Tetragonal Mo5Cr3 from first principles

Mo5Cr3 was built from V5Cr3 (P4/mmm) by replacing V by Mo.

Method
The geometry is from r2SCAN (VASP, 500 eV cutoff) under symmetry constraints. Values from PBEsol (VASP) and the machine-learned potential PET-OMat-S follow a separate relaxation.

Computing times, on virtual CPUs of a shared AMD EPYC server
Method | k-points | One run
r2SCAN (VASP) | 14×14×4 | 4 min on 8 CPUs
PBEsol (VASP) | 14×14×4 | 1.9 min on 8 CPUs
PET-OMat-S | n/a | under 1 s on 1 CPU
One run is the wall time to compute the 8-atom cell from scratch, at fixed geometry with those k-points, plus any analysis of its bands, orbitals and charges, which differs between methods.

The properties listed below are for a state with no moment on Cr. The density of states is a broadened average over interpolated bands, and can be 20% or more from the value at the Fermi level itself.

Properties
Formation energy (eV/atom): r2SCAN gives 0.181, PBEsol gives 0.074, PET-OMat-S gives 0.071
Volume per atom (Å³): r2SCAN gives 14.12, PBEsol gives 13.84, PET-OMat-S gives 14.26
Bulk modulus (GPa): PET-OMat-S gives 235
Density of states at E_F (states/eV per atom): r2SCAN gives 0.63, PBEsol gives 0.72

It has no band gap in r2SCAN, and the states at the Fermi level are mainly Mo d and Cr d.

Stability
At 0 K, PET-OMat-S finds no imaginary vibration in a supercell of 32 atoms. In r2SCAN it is unstable against its elements.

Structure
data_Mo5Cr3
_symmetry_space_group_name_H-M 'P4/mmm'
_symmetry_Int_Tables_number 123
_cell_length_a 3.046
_cell_length_b 3.046
_cell_length_c 12.177
_cell_angle_alpha 90
_cell_angle_beta 90
_cell_angle_gamma 90
loop_
_atom_site_label
_atom_site_fract_x
_atom_site_fract_y
_atom_site_fract_z
Mo1 0 0 0
Mo2 0 0 0.2444
Mo3 0.5 0.5 0.3777
Cr1 0 0 0.5
Cr2 0.5 0.5 0.1227